Relaxed structures: Co3CuS8

In Co3CuS8, one S atom in 16 (next to 3 Co and 1 S) was replaced by Se or Te. All runs used one cell of 24 atoms, in which the atoms and the lattice relaxed.

Co3CuS8 (R-3), relaxed in r2SCAN:
{"group": "R-3", "cell": {"a": 7.869, "c": 9.537}, "sites": [["Co", "9e", 0, 0.5, 0], ["Cu", "3a", 0, 0, 0], ["S", "6c", 0, 0, 0.386], ["S", "18f", 0.0196, 0.2696, 0.8654]]}

Co3CuS8 (R-3), relaxed in HSE06:
{"group": "R-3", "cell": {"a": 7.915, "c": 9.439}, "sites": [["Co", "9e", 0, 0.5, 0], ["Cu", "3a", 0, 0, 0], ["S", "6c", 0, 0, 0.3886], ["S", "18f", 0.0216, 0.2718, 0.8648]]}

Co3CuS8 (R-3), relaxed in HISS:
{"group": "R-3", "cell": {"a": 7.928, "c": 9.447}, "sites": [["Co", "9e", 0, 0.5, 0], ["Cu", "3a", 0, 0, 0], ["S", "6c", 0, 0, 0.3905], ["S", "18f", 0.0235, 0.2728, 0.8641]]}

Se substituting for S (next to 3 Co and 1 S) in Co3CuS8 (R-3), 1 in 16, relaxed in r2SCAN:
{"group": "R3", "cell": {"a": 7.901, "c": 19.146}, "sites": [["Co", "9b", 0.0078, 0.5035, 0.4994], ["Co", "9b", 0.1674, 0.3351, 0.3334], ["Cu", "3a", 0, 0, 0.0004], ["Cu", "3a", 0, 0, 0.4999], ["S", "3a", 0, 0, 0.312], ["S", "3a", 0, 0, 0.6923], ["S", "3a", 0, 0, 0.8059], ["S", "9b", 0.0198, 0.2705, 0.0672], ["S", "9b", 0.0211, 0.2709, 0.5673], ["S", "9b", 0.0825, 0.6856, 0.0994], ["S", "9b", 0.0833, 0.6859, 0.5993], ["Se", "3a", 0, 0, 0.1914]]}

Se substituting for S (next to 3 Co and 1 S) in Co3CuS8 (R-3), 1 in 16, relaxed in PBEsol:
{"group": "R3", "cell": {"a": 7.778, "c": 18.888}, "sites": [["Co", "9b", 0.0094, 0.5045, 0.4994], ["Co", "9b", 0.1677, 0.3361, 0.3333], ["Cu", "3a", 0, 0, 0.0006], ["Cu", "3a", 0, 0, 0.4998], ["S", "3a", 0, 0, 0.3144], ["S", "3a", 0, 0, 0.6898], ["S", "3a", 0, 0, 0.808], ["S", "9b", 0.0146, 0.2684, 0.0667], ["S", "9b", 0.0164, 0.269, 0.5668], ["S", "9b", 0.0797, 0.6803, 0.0999], ["S", "9b", 0.0804, 0.6811, 0.5999], ["Se", "3a", 0, 0, 0.1894]]}

Se substituting for S (next to 3 Co and 1 S) in Co3CuS8 (R-3), 1 in 16, relaxed in HSE06:
{"group": "R3", "cell": {"a": 7.947, "c": 18.941}, "sites": [["Co", "9b", 0.0002, 0.5002, 0.0001], ["Co", "9b", 0.0065, 0.5025, 0.4998], ["Cu", "3a", 0, 0, 0.0007], ["Cu", "3a", 0, 0, 0.5003], ["S", "3a", 0, 0, 0.3103], ["S", "3a", 0, 0, 0.6929], ["S", "3a", 0, 0, 0.8038], ["S", "9b", 0.0219, 0.2731, 0.0676], ["S", "9b", 0.0229, 0.2732, 0.5677], ["S", "9b", 0.0826, 0.6881, 0.0991], ["S", "9b", 0.0834, 0.688, 0.5991], ["Se", "3a", 0, 0, 0.1918]]}

Te substituting for S (next to 3 Co and 1 S) in Co3CuS8 (R-3), 1 in 16, relaxed in r2SCAN:
{"group": "R3", "cell": {"a": 7.965, "c": 19.223}, "sites": [["Co", "9b", 0.0161, 0.5072, 0.4988], ["Co", "9b", 0.1678, 0.3366, 0.3336], ["Cu", "3a", 0, 0, 0.0009], ["Cu", "3a", 0, 0, 0.5], ["S", "3a", 0, 0, 0.3169], ["S", "3a", 0, 0, 0.6916], ["S", "3a", 0, 0, 0.8046], ["S", "9b", 0.02, 0.2724, 0.0669], ["S", "9b", 0.0236, 0.2723, 0.5674], ["S", "9b", 0.081, 0.6839, 0.0992], ["S", "9b", 0.0834, 0.6857, 0.5994], ["Te", "3a", 0, 0, 0.1902]]}

Te substituting for S (next to 3 Co and 1 S) in Co3CuS8 (R-3), 1 in 16, relaxed in PBEsol:
{"group": "R3", "cell": {"a": 7.851, "c": 18.91}, "sites": [["Co", "9b", 0.0183, 0.5087, 0.4988], ["Co", "9b", 0.1683, 0.3381, 0.3332], ["Cu", "3a", 0, 0, 0.0015], ["Cu", "3a", 0, 0, 0.4996], ["S", "3a", 0, 0, 0.3195], ["S", "3a", 0, 0, 0.689], ["S", "3a", 0, 0, 0.8063], ["S", "9b", 0.0143, 0.2701, 0.0663], ["S", "9b", 0.0193, 0.2706, 0.5668], ["S", "9b", 0.0778, 0.6782, 0.0998], ["S", "9b", 0.0806, 0.681, 0.6001], ["Te", "3a", 0, 0, 0.189]]}

Te substituting for S (next to 3 Co and 1 S) in Co3CuS8 (R-3), 1 in 16, relaxed in HSE06:
{"group": "R3", "cell": {"a": 8.008, "c": 19.01}, "sites": [["Co", "9b", 0.0003, 0.5003, 0.9997], ["Co", "9b", 0.0155, 0.5056, 0.5002], ["Cu", "3a", 0, 0, 0.0023], ["Cu", "3a", 0, 0, 0.5002], ["S", "3a", 0, 0, 0.3151], ["S", "3a", 0, 0, 0.6924], ["S", "3a", 0, 0, 0.8016], ["S", "9b", 0.0222, 0.2753, 0.0676], ["S", "9b", 0.0251, 0.2753, 0.5679], ["S", "9b", 0.0822, 0.6873, 0.0989], ["S", "9b", 0.0835, 0.6871, 0.5992], ["Te", "3a", 0, 0, 0.1877]]}

Te substituting for S (next to 3 Co and 1 S) in Co3CuS8 (R-3), 1 in 16, relaxed in HISS:
{"group": "R3", "cell": {"a": 8.019, "c": 19.054}, "sites": [["Co", "9b", 0.0004, 0.5004, 0.9998], ["Co", "9b", 0.0144, 0.5049, 0.5001], ["Cu", "3a", 0, 0, 0.002], ["Cu", "3a", 0, 0, 0.5004], ["S", "3a", 0, 0, 0.3142], ["S", "3a", 0, 0, 0.6933], ["S", "3a", 0, 0, 0.8008], ["S", "9b", 0.0247, 0.2763, 0.0681], ["S", "9b", 0.027, 0.276, 0.5681], ["S", "9b", 0.0832, 0.6895, 0.0986], ["S", "9b", 0.0845, 0.6892, 0.5988], ["Te", "3a", 0, 0, 0.1888]]}
